Relaxed structures: Sn2HgSeTe2

In Sn2HgSeTe2, a fraction x of the Hg atoms was replaced by Cd. Every composition used one cell of 12 atoms with 2 of these sites, and the atoms and the lattice relaxed.

Sn2HgSeTe2 (C2), relaxed in PBEsol:
{"group": "C2", "cell": {"a": 7.376, "b": 13.009, "c": 4.348, "beta": 126.09}, "sites": [["Hg", "2b", 0, 0.5093, 0.5], ["Se", "2a", 0, 0.6717, 0], ["Sn", "2b", 0, 0.1666, 0.5], ["Sn", "2b", 0, 0.8211, 0.5], ["Te", "2a", 0, 0.3353, 0], ["Te", "2a", 0, 0.9961, 0]]}

Sn2HgSeTe2 (C2), relaxed in r2SCAN:
{"group": "C2", "cell": {"a": 7.378, "b": 13.661, "c": 4.371, "beta": 126.32}, "sites": [["Hg", "2b", 0, 0.4936, 0.5], ["Se", "2a", 0, 0.3177, 0], ["Sn", "2b", 0, 0.1798, 0.5], ["Sn", "2b", 0, 0.8339, 0.5], ["Te", "2a", 0, 0.0023, 0], ["Te", "2a", 0, 0.6727, 0]]}

Sn2HgSeTe2 (C2), relaxed in HSE03:
{"group": "C2", "cell": {"a": 7.395, "b": 13.488, "c": 4.394, "beta": 126.41}, "sites": [["Hg", "2b", 0, 0.4935, 0.5], ["Se", "2a", 0, 0.3196, 0], ["Sn", "2b", 0, 0.1792, 0.5], ["Sn", "2b", 0, 0.8341, 0.5], ["Te", "2a", 0, 0.003, 0], ["Te", "2a", 0, 0.6707, 0]]}

Sn2HgSeTe2 (C2), relaxed in HSE06:
{"group": "C2", "cell": {"a": 7.382, "b": 13.492, "c": 4.39, "beta": 126.45}, "sites": [["Hg", "2b", 0, 0.4933, 0.5], ["Se", "2a", 0, 0.3193, 0], ["Sn", "2b", 0, 0.1792, 0.5], ["Sn", "2b", 0, 0.8342, 0.5], ["Te", "2a", 0, 0.0032, 0], ["Te", "2a", 0, 0.6708, 0]]}

Sn4CdHgSe2Te4 (C2), relaxed in HSE03 (doubtful: it relaxed to a cell whose proportions differ from the given one's by over 8%):
{"group": "C2", "cell": {"a": 7.571, "b": 12.61, "c": 7.973, "beta": 103.75}, "sites": [["Cd", "2a", 0, 0.736, 0], ["Hg", "2b", 0, 0.2536, 0.5], ["Se", "4c", 0.2028, 0.5837, 0.2075], ["Sn", "2a", 0, 0.0814, 0], ["Sn", "2a", 0, 0.43, 0], ["Sn", "2b", 0, 0.5787, 0.5], ["Sn", "2b", 0, 0.9284, 0.5], ["Te", "4c", 0.2085, 0.9085, 0.2126], ["Te", "4c", 0.245, 0.7538, 0.6902]]}

Sn2CdSeTe2 (C2), relaxed in PBEsol:
{"group": "C2", "cell": {"a": 7.46, "b": 12.823, "c": 4.319, "beta": 125.35}, "sites": [["Cd", "2b", 0, 0.4863, 0.5], ["Se", "2a", 0, 0.3423, 0], ["Sn", "2b", 0, 0.1773, 0.5], ["Sn", "2b", 0, 0.8323, 0.5], ["Te", "2a", 0, 0.0054, 0], ["Te", "2a", 0, 0.6565, 0]]}

Sn2CdSeTe2 (C2), relaxed in r2SCAN:
{"group": "C2", "cell": {"a": 7.551, "b": 13.049, "c": 4.363, "beta": 125.27}, "sites": [["Cd", "2b", 0, 0.4833, 0.5], ["Se", "2a", 0, 0.3446, 0], ["Sn", "2b", 0, 0.174, 0.5], ["Sn", "2b", 0, 0.8315, 0.5], ["Te", "2a", 0, 0.0069, 0], ["Te", "2a", 0, 0.6596, 0]]}

Sn2CdSeTe2 (C2), relaxed in HSE03:
{"group": "C2", "cell": {"a": 7.553, "b": 13.035, "c": 4.362, "beta": 125.25}, "sites": [["Cd", "2b", 0, 0.4827, 0.5], ["Se", "2a", 0, 0.3448, 0], ["Sn", "2b", 0, 0.174, 0.5], ["Sn", "2b", 0, 0.8317, 0.5], ["Te", "2a", 0, 0.0074, 0], ["Te", "2a", 0, 0.6595, 0]]}

Sn2CdSeTe2 (C2), relaxed in HSE06:
{"group": "C2", "cell": {"a": 7.547, "b": 13.059, "c": 4.361, "beta": 125.28}, "sites": [["Cd", "2b", 0, 0.4803, 0.5], ["Se", "2a", 0, 0.3462, 0], ["Sn", "2b", 0, 0.1728, 0.5], ["Sn", "2b", 0, 0.8309, 0.5], ["Te", "2a", 0, 0.0089, 0], ["Te", "2a", 0, 0.661, 0]]}
